Relaxed structures: Si3Ge3N8

Shear strain was applied to Si3Ge3N8 between [001] and [010]. The strain is the decrease of the right angle between them, in hundredths of a radian. Indices refer to the conventional cell of the ordered crystal (Cc). On the hexagonal axes of the simpler crystal in which Ge and Si aren't told apart, [001] is of the type <0001> and [010] is of the type <10-10>. Only the atoms relaxed in the strained cells.

Si3Ge3N8 (Cc), +1.8% shear strain between [001] and [010], relaxed in PBEsol:
28
Lattice="-5.792 -0.0521 0 -0.0835 -0.0008 -7.9668 -0.0207 -6.9341 3.9834" pbc="T T T"
N -4.402 -2.267 -6.661
N -1.436 -2.165 -6.659
Si -5.812 -1.249 -6.615
Si -4.136 -3.439 -5.389
N -5.642 -4.285 -5.167
N -5.653 -0.385 -5.118
Ge -4.056 -0.628 -4.238
N -3.713 -2.419 -4.051
N -2.947 -6.847 -3.988
Ge -5.801 -5.287 -3.635
N -4.314 -4.812 -2.674
N -1.487 -4.73 -2.668
Si -2.896 -5.765 -2.63
Ge -4.083 -3.018 -2.355
N -4.278 -0.126 -2.445
N -5.738 -2.412 -1.766
Si -5.772 -0.666 -1.666
Si -1.191 -3.542 -1.409
N -2.7 -2.711 -1.193
N -2.772 -6.623 -1.126
Ge -1.181 -6.346 -0.249
N -0.791 -4.565 -0.064
N -5.738 -0.162 -0.004
Ge -2.849 -1.722 0.347
N -1.401 -6.863 1.532
Ge -1.154 -3.965 1.632
N -2.809 -4.604 2.21
Si -2.892 -6.348 2.314

Si3Ge3N8 (Cc), +3.6% shear strain between [001] and [010], relaxed in PBEsol:
28
Lattice="-5.792 -0.1043 0 -0.0835 -0.0015 -7.9668 -0.0831 -6.9337 3.9834" pbc="T T T"
N -4.421 -2.313 -6.666
N -1.455 -2.174 -6.66
Si -5.832 -1.302 -6.616
Si -4.17 -3.475 -5.387
N -5.675 -4.33 -5.163
N -5.655 -0.435 -5.124
Ge -4.056 -0.661 -4.241
N -3.736 -2.457 -4.051
N -3.01 -6.872 -3.989
Ge -5.84 -5.337 -3.634
N -4.358 -4.846 -2.673
N -1.53 -4.748 -2.663
Si -2.938 -5.792 -2.63
Ge -4.11 -3.056 -2.356
N -4.28 -0.164 -2.442
N -5.764 -2.466 -1.76
Si -5.775 -0.719 -1.664
Si -1.219 -3.552 -1.41
N -2.729 -2.729 -1.197
N -2.832 -6.647 -1.122
Ge -1.244 -6.353 -0.247
N -0.831 -4.578 -0.062
N -5.737 -0.212 -0.004
Ge -2.873 -1.745 0.347
N -1.464 -6.879 1.527
Ge -1.188 -3.976 1.635
N -2.844 -4.632 2.209
Si -2.952 -6.374 2.311

Si3Ge3N8 (Cc), +5.4% shear strain between [001] and [010], relaxed in PBEsol:
28
Lattice="-5.792 -0.1564 0 -0.0835 -0.0023 -7.9668 -0.1455 -6.9334 3.9834" pbc="T T T"
N -4.44 -2.358 -6.67
N -1.474 -2.183 -6.662
Si -5.852 -1.354 -6.619
Si -4.204 -3.511 -5.383
N -5.708 -4.374 -5.158
N -5.658 -0.484 -5.131
Ge -4.058 -0.694 -4.244
N -3.76 -2.493 -4.05
N -3.074 -6.897 -3.991
Ge -5.879 -5.388 -3.633
N -4.4 -4.88 -2.673
N -1.572 -4.766 -2.658
Si -2.98 -5.819 -2.631
Ge -4.136 -3.095 -2.356
N -4.285 -0.199 -2.442
N -5.789 -2.52 -1.753
Si -5.779 -0.772 -1.664
Si -1.245 -3.563 -1.41
N -2.757 -2.747 -1.2
N -2.891 -6.671 -1.12
Ge -1.307 -6.361 -0.245
N -0.869 -4.592 -0.059
N -5.737 -0.262 -0.005
Ge -2.897 -1.769 0.346
N -1.529 -6.898 1.521
Ge -1.222 -3.987 1.637
N -2.878 -4.659 2.209
Si -3.014 -6.4 2.308
